Ta4CN3 (P-3m1)

Ta4CN3 was built from Nb4CN3 (P-3m1; itself made from NbN by substitution) by replacing Nb by Ta.

Method
Structure relaxed by PBEsol in the program VASP. Relaxed separately: the machine-learned potential MACE-MPA-0.

Computing times, on virtual CPUs of a shared server
Method | k-points | One run
PBEsol (VASP) | 15×15×4 | 3 min on 2 CPUs
MACE-MPA-0 | n/a | under 1 s on 1 CPU
One run is the wall time to compute the 8-atom cell from scratch, at fixed geometry with those k-points, plus any analysis of its bands, orbitals and charges, which differs between methods.

The density of states is a broadened average over interpolated bands, and can be 20% or more from the value at the Fermi level itself. The formation energy's elemental references include diamond-cubic C.

Structure
data_Ta4CN3
_symmetry_space_group_name_H-M 'P-3m1'
_symmetry_Int_Tables_number 164
_cell_length_a 2.975
_cell_length_b 2.975
_cell_length_c 11.033
_cell_angle_alpha 90
_cell_angle_beta 90
_cell_angle_gamma 120
loop_
_atom_site_label
_atom_site_fract_x
_atom_site_fract_y
_atom_site_fract_z
C1 0 0 0.5
N1 0 0 0
N2 0 0 0.2483
Ta1 0.3333 0.6667 0.126
Ta2 0.6667 0.3333 0.3789

Properties
Property | PBEsol | MACE-MPA-0
Formation energy (eV/atom) | −1.119 | −0.937
Volume per atom (Å³) | 10.57 | 10.88
Bulk modulus (GPa) | n/a | 322
Density of states at E_F (states/eV per atom) | 0.24 | n/a

It has no band gap in PBEsol, and the states at the Fermi level are mainly Ta d.

Stability
At 0 K, MACE-MPA-0 finds no imaginary vibration in a supercell of 32 atoms.